Relaxed structures: Sr8AuN4

Shear strain was applied to Sr8AuN4 between [11-20] and [0001]. The strain is the decrease of the right angle between them, in hundredths of a radian. Indices refer to the conventional cell of the ordered crystal (R-3m). Only the atoms relaxed in the strained cells.

Sr8AuN4 (R-3m), relaxed in PBEsol (VASP):
{"group": "R-3m", "cell": {"a": 7.633, "c": 21.397}, "sites": [["Au", "3a", 0, 0, 0], ["N", "3b", 0, 0, 0.5], ["N", "9d", 0, 0.5, 0.5], ["Sr", "6c", 0, 0, 0.2298], ["Sr", "18h", 0.0001, 0.5, 0.7697]]}

Sr8AuN4 (R-3m), relaxed in LDA (SIESTA):
{"group": "R-3m", "cell": {"a": 7.5, "c": 20.946}, "sites": [["Au", "3a", 0, 0, 0], ["N", "3b", 0, 0, 0.5], ["N", "9d", 0, 0.5, 0.5], ["Sr", "6c", 0, 0, 0.2314], ["Sr", "18h", 0.0011, 0.5006, 0.2313]]}

Sr8AuN4 (R-3m), +1.2% shear strain between [11-20] and [0001], relaxed in r2SCAN (VASP):
{"group": "P-1", "cell": {"a": 7.718, "b": 7.718, "c": 8.44, "alpha": 89.71, "beta": 63.12, "gamma": 60.0}, "sites": [["Au", "1a", 0, 0, 0], ["N", "1b", 0, 0, 0.5], ["N", "1f", 0.5, 0, 0.5], ["N", "1g", 0, 0.5, 0.5], ["N", "1h", 0.5, 0.5, 0.5], ["Sr", "2i", 0.0426, 0.2284, 0.6886], ["Sr", "2i", 0.0427, 0.7276, 0.6893], ["Sr", "2i", 0.4558, 0.7732, 0.3129], ["Sr", "2i", 0.4587, 0.2717, 0.3101]]}

Sr8AuN4 (R-3m), +1.2% shear strain between [11-20] and [0001], relaxed in PBEsol (VASP):
{"group": "P-1", "cell": {"a": 7.633, "b": 7.633, "c": 8.345, "alpha": 89.71, "beta": 63.11, "gamma": 60.0}, "sites": [["Au", "1a", 0, 0, 0], ["N", "1b", 0, 0, 0.5], ["N", "1f", 0.5, 0, 0.5], ["N", "1g", 0, 0.5, 0.5], ["N", "1h", 0.5, 0.5, 0.5], ["Sr", "2i", 0.0415, 0.2289, 0.6902], ["Sr", "2i", 0.0416, 0.7281, 0.6909], ["Sr", "2i", 0.4573, 0.7725, 0.3107], ["Sr", "2i", 0.4599, 0.2711, 0.3085]]}

Sr8AuN4 (R-3m), +1.2% shear strain between [11-20] and [0001], relaxed in LDA (SIESTA):
{"group": "P-1", "cell": {"a": 7.5, "b": 7.5, "c": 8.178, "alpha": 89.71, "beta": 63.03, "gamma": 60.0}, "sites": [["Au", "1a", 0, 0, 0], ["N", "1b", 0, 0, 0.5], ["N", "1f", 0.5, 0, 0.5], ["N", "1g", 0, 0.5, 0.5], ["N", "1h", 0.5, 0.5, 0.5], ["Sr", "2i", 0.039, 0.2311, 0.6932], ["Sr", "2i", 0.0391, 0.7285, 0.694], ["Sr", "2i", 0.4605, 0.7709, 0.3058], ["Sr", "2i", 0.461, 0.2706, 0.3053]]}

Sr8AuN4 (R-3m), +2.4% shear strain between [11-20] and [0001], relaxed in r2SCAN (VASP):
{"group": "P-1", "cell": {"a": 7.718, "b": 7.718, "c": 8.401, "alpha": 89.41, "beta": 63.32, "gamma": 60.0}, "sites": [["Au", "1a", 0, 0, 0], ["N", "1b", 0, 0, 0.5], ["N", "1f", 0.5, 0, 0.5], ["N", "1g", 0, 0.5, 0.5], ["N", "1h", 0.5, 0.5, 0.5], ["Sr", "2i", 0.0447, 0.227, 0.688], ["Sr", "2i", 0.0448, 0.7254, 0.6893], ["Sr", "2i", 0.4536, 0.7754, 0.3128], ["Sr", "2i", 0.458, 0.2732, 0.3095]]}

Sr8AuN4 (R-3m), +2.4% shear strain between [11-20] and [0001], relaxed in PBEsol (VASP):
{"group": "P-1", "cell": {"a": 7.633, "b": 7.633, "c": 8.306, "alpha": 63.31, "beta": 89.41, "gamma": 60.0}, "sites": [["Au", "1a", 0, 0, 0], ["N", "1b", 0, 0, 0.5], ["N", "1f", 0.5, 0, 0.5], ["N", "1g", 0, 0.5, 0.5], ["N", "1h", 0.5, 0.5, 0.5], ["Sr", "2i", 0.2252, 0.545, 0.6894], ["Sr", "2i", 0.2275, 0.0436, 0.6895], ["Sr", "2i", 0.2726, 0.4592, 0.3078], ["Sr", "2i", 0.274, 0.9562, 0.3091]]}

Sr8AuN4 (R-3m), +2.4% shear strain between [11-20] and [0001], relaxed in LDA (SIESTA):
{"group": "P-1", "cell": {"a": 7.5, "b": 7.5, "c": 8.14, "alpha": 89.41, "beta": 63.23, "gamma": 60.0}, "sites": [["Au", "1a", 0, 0, 0], ["N", "1b", 0, 0, 0.5], ["N", "1f", 0.5, 0, 0.5], ["N", "1g", 0, 0.5, 0.5], ["N", "1h", 0.5, 0.5, 0.5], ["Sr", "2i", 0.0411, 0.2298, 0.6925], ["Sr", "2i", 0.0413, 0.7263, 0.694], ["Sr", "2i", 0.4582, 0.7732, 0.3057], ["Sr", "2i", 0.4604, 0.272, 0.3046]]}

Sr8AuN4 (R-3m), +3.6% shear strain between [11-20] and [0001], relaxed in r2SCAN (VASP):
{"group": "P-1", "cell": {"a": 7.718, "b": 7.718, "c": 8.362, "alpha": 89.11, "beta": 63.51, "gamma": 60.01}, "sites": [["Au", "1a", 0, 0, 0], ["N", "1b", 0, 0, 0.5], ["N", "1f", 0.5, 0, 0.5], ["N", "1g", 0, 0.5, 0.5], ["N", "1h", 0.5, 0.5, 0.5], ["Sr", "2i", 0.0468, 0.2257, 0.6873], ["Sr", "2i", 0.0469, 0.7233, 0.6894], ["Sr", "2i", 0.4513, 0.7777, 0.3128], ["Sr", "2i", 0.4572, 0.2747, 0.309]]}

Sr8AuN4 (R-3m), +3.6% shear strain between [11-20] and [0001], relaxed in PBEsol (VASP):
{"group": "P-1", "cell": {"a": 7.633, "b": 7.633, "c": 8.267, "alpha": 89.11, "beta": 63.5, "gamma": 60.01}, "sites": [["Au", "1a", 0, 0, 0], ["N", "1b", 0, 0, 0.5], ["N", "1f", 0.5, 0, 0.5], ["N", "1g", 0, 0.5, 0.5], ["N", "1h", 0.5, 0.5, 0.5], ["Sr", "2i", 0.0458, 0.2262, 0.6888], ["Sr", "2i", 0.0459, 0.7238, 0.691], ["Sr", "2i", 0.4527, 0.777, 0.3106], ["Sr", "2i", 0.4585, 0.2741, 0.3072]]}

Sr8AuN4 (R-3m), +3.6% shear strain between [11-20] and [0001], relaxed in LDA (SIESTA):
{"group": "P-1", "cell": {"a": 7.501, "b": 7.501, "c": 8.102, "alpha": 89.12, "beta": 63.42, "gamma": 60.01}, "sites": [["Au", "1a", 0, 0, 0], ["N", "1b", 0, 0, 0.5], ["N", "1f", 0.5, 0, 0.5], ["N", "1g", 0, 0.5, 0.5], ["N", "1h", 0.5, 0.5, 0.5], ["Sr", "2i", 0.0432, 0.2285, 0.6917], ["Sr", "2i", 0.0435, 0.7241, 0.6941], ["Sr", "2i", 0.4559, 0.7755, 0.3057], ["Sr", "2i", 0.4598, 0.2735, 0.3039]]}
